Relaxed structures: Ti3Al

Superlattices of Ti3Al and Hf3Al were built with (100) interfaces. Each has n planes of Ti and then n of Hf, and n was varied. Indices refer to the conventional cell of the ordered crystal (Pmmn). On the hexagonal axes of the simpler crystal in which Al and Ti aren't told apart, (100) is of the type {0001}. Each stands free: its atoms and lattice relaxed, so the two kinds of layer share one in-plane lattice. The two pure crystals are given unstrained, in the same structure.

Ti3Al (Pmmn), relaxed in r2SCAN (VASP):
{"group": "Pmmn", "origin": 2, "cell": {"a": 4.649, "b": 5.586, "c": 5.125}, "sites": [["Al", "2b", 0.25, 0.75, 0.1659], ["Ti", "2a", 0.25, 0.25, 0.1386], ["Ti", "4e", 0.25, 0.0024, 0.6553]]}

Ti3Al (Pmmn), relaxed in PBEsol (VASP):
{"group": "Pmmn", "origin": 2, "cell": {"a": 4.615, "b": 5.555, "c": 5.047}, "sites": [["Al", "2b", 0.25, 0.75, 0.1671], ["Ti", "2a", 0.25, 0.25, 0.143], ["Ti", "4e", 0.25, 0.0012, 0.659]]}

Hf3Ti3Al2 (Pmm2), 1 + 1 superlattice, relaxed in PBEsol (VASP):
{"group": "Pmm2", "cell": {"a": 4.77, "b": 5.794, "c": 5.236}, "sites": [["Al", "1b", 0, 0.5, 0.8304], ["Al", "1c", 0.5, 0, 0.1668], ["Hf", "1d", 0.5, 0.5, 0.1499], ["Hf", "2h", 0.5, 0.2462, 0.6593], ["Ti", "1a", 0, 0, 0.8653], ["Ti", "2g", 0, 0.2434, 0.3345]]}

Hf3Ti3Al2 (P21/m), 2 + 2 superlattice, relaxed in PBEsol (VASP):
{"group": "P2_1/m", "cell": {"a": 5.239, "b": 5.783, "c": 9.545, "beta": 90.06}, "sites": [["Al", "2e", 0.1644, 0.75, 0.6348], ["Al", "2e", 0.1702, 0.75, 0.1165], ["Hf", "2e", 0.1435, 0.25, 0.6312], ["Hf", "4f", 0.3442, 0.0013, 0.3676], ["Ti", "2e", 0.1414, 0.25, 0.1178], ["Ti", "4f", 0.3338, 0.502, 0.8828]]}

Hf3Al (Pmmn), relaxed in PBEsol (VASP):
{"group": "Pmmn", "origin": 2, "cell": {"a": 4.965, "b": 5.921, "c": 5.405}, "sites": [["Al", "2b", 0.25, 0.75, 0.1668], ["Hf", "2a", 0.25, 0.25, 0.1435], ["Hf", "4e", 0.25, 0, 0.6599]]}
